Relaxed structures: Ag2CdGeSeTe3

The Se and Te atoms of Ag2CdGeSeTe3 were arranged in different patterns on the sites that they share. All patterns used one cell of 16 atoms with 8 of these sites, and the atoms and the lattice relaxed.

Ag2CdGeSeTe3 (Cm), Cm order with 50% unlike pairs, relaxed in r2SCAN (VASP):
{"group": "Cm", "cell": {"a": 8.786, "b": 8.898, "c": 7.621, "beta": 124.55}, "sites": [["Ag", "4b", 0.0062, 0.2356, 0.998], ["Cd", "2a", 0.0063, 0.5, 0.5181], ["Ge", "2a", 0.4934, 0.5, 0.5171], ["Se", "2a", 0.3843, 0.5, 0.7445], ["Te", "2a", 0.3566, 0, 0.7708], ["Te", "4b", 0.3844, 0.2667, 0.2646]]}

Ag2CdGeSeTe3 (Cm), Cm order with 50% unlike pairs, relaxed in PBEsol (VASP):
{"group": "Cm", "cell": {"a": 8.739, "b": 8.847, "c": 7.509, "beta": 124.92}, "sites": [["Ag", "4b", 0.0064, 0.236, 0.9976], ["Cd", "2a", 0.0061, 0.5, 0.5187], ["Ge", "2a", 0.4926, 0.5, 0.5166], ["Se", "2a", 0.3843, 0.5, 0.7502], ["Te", "2a", 0.3601, 0, 0.7751], ["Te", "4b", 0.3829, 0.2646, 0.2599]]}

Ag2CdGeSeTe3 (Ama2), relaxed in PBEsol (VASP):
{"group": "Ama2", "cell": {"a": 8.852, "b": 8.715, "c": 12.372}, "sites": [["Ag", "4a", 0, 0, 0.2278], ["Ag", "4a", 0, 0, 0.7512], ["Cd", "4b", 0.25, 0.259, 0.4991], ["Ge", "4b", 0.25, 0.2457, 0.9992], ["Se", "4b", 0.25, 0.0203, 0.1165], ["Te", "4b", 0.25, 0.4856, 0.1265], ["Te", "8c", 0.0148, 0.2572, 0.8709]]}

Ag2CdGeSeTe3 (Aem2), Cm order with 42% unlike pairs, relaxed in PBEsol (VASP):
{"group": "Aem2", "cell": {"a": 8.749, "b": 8.837, "c": 12.332}, "sites": [["Ag", "4a", 0, 0, 0.2369], ["Ag", "4b", 0.5, 0, 0.2638], ["Cd", "4c", 0.2604, 0.25, 0.4905], ["Ge", "4c", 0.2572, 0.25, 0.9917], ["Se", "4c", 0.4784, 0.25, 0.873], ["Te", "4c", 0.0142, 0.25, 0.8654], ["Te", "8d", 0.2607, 0.0144, 0.1204]]}
